Computed properties of Mo3WIr2Ni2 (Fmm2)

This crystal was built from Mo2IrNi (Pmmm) by replacing 25% of the Mo by W in an ordered pattern.

How was it computed?
r2SCAN: meta-GGA DFT (our DFT code), gave the structure
PBEsol: plane-wave DFT (our DFT code), relaxed for itself
MACE-MPA-0: machine-learned potential, relaxed for itself
optPBE-vdW: plane-wave DFT (VASP), relaxed for itself

Computing times, on virtual CPUs of a shared AMD EPYC server
Method | k-points | One run
r2SCAN (our DFT code) | 10×10×10 | 5 min on 1 CPU
PBEsol (our DFT code) | 10×10×10 | 2.3 min on 1 CPU
optPBE-vdW (VASP) | 10×10×10 | not given
MACE-MPA-0 | n/a | under 1 s on 1 CPU
One run is the wall time to compute the 8-atom cell from scratch, at fixed geometry with those k-points, plus any analysis of its bands, orbitals and charges, which differs between methods.

The properties listed below are for a state with no moment on Ni. optPBE-vdW is a nonlocal van der Waals functional whose exchange was fitted to molecular dimers. The density of states is a broadened average over interpolated bands, and can be 20% or more from the value at the Fermi level itself.

Where are the atoms?
Orthorhombic, Fmm2 (No. 42), with a = 5.421 Å, b = 7.750 Å, c = 10.624 Å
Ni 8b (1/4, 1/4, 0.4999)
W 4a (0, 0, 0.8778)
Mo 4a (0, 0, 0.3786), 4a (0, 0, 0.6210), 4a (0, 0, 0.1228)
Ir 8b (1/4, 1/4, 0.2499)

What is known of its stability?
At 0 K, r2SCAN finds no imaginary vibration at the zone centre.

What does the calculation predict?
Property | Method and value
Formation energy (eV/atom) | r2SCAN gives −0.127, PBEsol gives −0.153, MACE-MPA-0 gives −0.144, optPBE-vdW gives −0.150
Volume per atom (Å³) | r2SCAN gives 13.95, PBEsol gives 13.76, MACE-MPA-0 gives 14.10, optPBE-vdW gives 14.36
Bulk modulus (GPa) | PBEsol gives 305, MACE-MPA-0 gives 283
Density of states within 0.4 eV of E_F (states/eV per atom) | r2SCAN gives 0.70, PBEsol gives 0.75, optPBE-vdW gives 0.79
Shear modulus (GPa) | PBEsol gives 143, MACE-MPA-0 gives 119
Debye temperature from elasticity (K) | PBEsol gives 433, MACE-MPA-0 gives 398

It has no band gap in r2SCAN, and the states at the Fermi level are mainly Mo d and Ni d.